Relaxed structures: Cs2SnCl6

Films of Cs2SnCl6 with (111) faces were cut to different thicknesses. Each has the bulk's composition, and bare surfaces. The in-plane lattice was held at the bulk's, and all atoms relaxed.

The (111) surface of Cs2SnCl6 (Fm-3m), 6.2 Å film, relaxed in PBE (ABINIT):
9
Lattice="7.6053 0 0 -3.8027 6.5864 0 0 0 16.099" pbc="T T F"
Cl 3.803 0.161 6.625
Cl 2.04 3.213 6.625
Cl 5.565 3.213 6.625
Cs 0 0 6.708
Sn 3.803 2.195 8.05
Cs 0 4.391 9.391
Cl 2.04 1.178 9.474
Cl 5.565 1.178 9.474
Cl 3.803 4.23 9.474

The (111) surface of Cs2SnCl6 (Fm-3m), 12.4 Å film, relaxed in PBE (ABINIT):
18
Lattice="7.6053 0 0 -3.8027 6.5864 0 0 0 22.2971" pbc="T T F"
Cl 3.803 0.15 6.613
Cl 2.031 3.218 6.613
Cl 5.574 3.218 6.613
Cs 0 0 6.717
Sn 3.803 2.195 7.998
Cl 2.057 1.188 9.468
Cl 5.548 1.188 9.468
Cl 3.803 4.211 9.468
Cs 0 4.391 9.607
Cs 3.803 2.195 12.69
Cl 0 2.376 12.829
Cl -1.745 5.399 12.829
Cl 1.745 5.399 12.829
Sn 0 4.391 14.299
Cs 0 0 15.581
Cl -1.771 3.368 15.684
Cl 1.771 3.368 15.684
Cl 0 6.436 15.684

The (111) surface of Cs2SnCl6 (Fm-3m), 18.6 Å film, relaxed in PBE (ABINIT):
27
Lattice="7.6053 0 0 -3.8027 6.5864 0 0 0 28.4952" pbc="T T F"
Cl 3.803 0.15 6.601
Cl 2.032 3.218 6.601
Cl 5.574 3.218 6.601
Cs 0 0 6.705
Sn 3.803 2.195 7.987
Cl 2.058 1.188 9.457
Cl 5.548 1.188 9.457
Cl 3.803 4.211 9.457
Cs 0 4.391 9.591
Cs 3.803 2.195 12.686
Cl 0 2.366 12.816
Cl -1.754 5.404 12.816
Cl 1.754 5.404 12.816
Sn 0 4.391 14.248
Cl -1.754 3.378 15.679
Cl 1.754 3.378 15.679
Cl 0 6.416 15.679
Cs 0 0 15.809
Cs 0 4.391 18.904
Cl 1.745 1.008 19.038
Cl 5.86 1.008 19.038
Cl 3.803 4.571 19.038
Sn 0 0 20.508
Cs 3.803 2.195 21.79
Cl 0 2.045 21.894
Cl -2.032 5.564 21.894
Cl 2.032 5.564 21.894
